Trigonal InGa3Al3N7 from first principles

InGa3Al3N7 was derived from InGa3Al3As7 (R3m; itself made from GaAs by substitution) by replacing As by N.

We optimised the atoms and lattice with plane-wave r2SCAN in our DFT code, keeping the symmetry. We then ran the hybrid HSE06 (our DFT code) on the result.

Computing times, on virtual CPUs of a shared AMD EPYC server
Method | k-points | One run
r2SCAN (our DFT code) | 8×8×8 | 2 min on 1 CPU
r2SCAN-L (VASP) | 8×8×8 | not given
HSE06 (our DFT code) | 5×5×5 | 72 s on 2 CPUs
HSEsol (our DFT code) | 5×5×5 | 96 s on 2 CPUs
One run is the wall time to compute the 14-atom cell from scratch, at fixed geometry with those k-points, plus any analysis of its bands, orbitals and charges, which differs between methods.

In a related crystal, the mean lattice thermal conductivity at 300 K still moved with a new fit of force constants to other supercells, with denser k-meshes, and a denser mesh of phonons. For the thermal conductivity, force constants were fitted to randomly displaced supercells, with k-meshes of their own, for the phonons' Boltzmann equation with three-phonon, four-phonon and isotope scattering. The crystal is perfect, ordered and at its 0 K volume, and conduction and scattering by electrons are left out. With r2SCAN or PBEsol, half of about 90 measured crystals came within a fifth and nine in ten within a factor of 2, not counting the softest and most anharmonic, for which no value is given. A random alloy can conduct several times less than an ordered one, and tens of times less if its masses differ widely. A learned potential lacks long-range dipole forces, and is typically 10 to 25% from DFT.

The crystal is trigonal (R3m). Its primitive cell in POSCAR format:
InGa3Al3N7
1.0
3.1864 0 0
-1.5932 -2.7595 0
0 1.8397 -18.3584
Al Ga N In
3 3 7 1
Direct
0.0005 0.001 0.0015
0.4263 0.8525 0.2788
0.2885 0.577 0.8656
0.7135 0.4269 0.1404
0.1391 0.2783 0.4174
0.5756 0.1511 0.7267
0.0346 0.0693 0.1039
0.7489 0.4979 0.2468
0.4604 0.9209 0.3813
0.1739 0.3478 0.5217
0.897 0.7941 0.6911
0.6111 0.2222 0.8333
0.3229 0.6457 0.9686
0.8576 0.7153 0.5729

Method | Band gap (eV) | Formation energy (eV/atom) | Volume per atom (Å³) | Mean lattice thermal conductivity at 300 K (W/(m K))
r2SCAN | 1.32 | −0.921 | 11.53 | 70.9
HSE06 | 2.08 | n/a | n/a | n/a

In r2SCAN the gap is direct; the valence edge is mainly N p.

At 0 K, r2SCAN finds no imaginary vibration at the zone centre.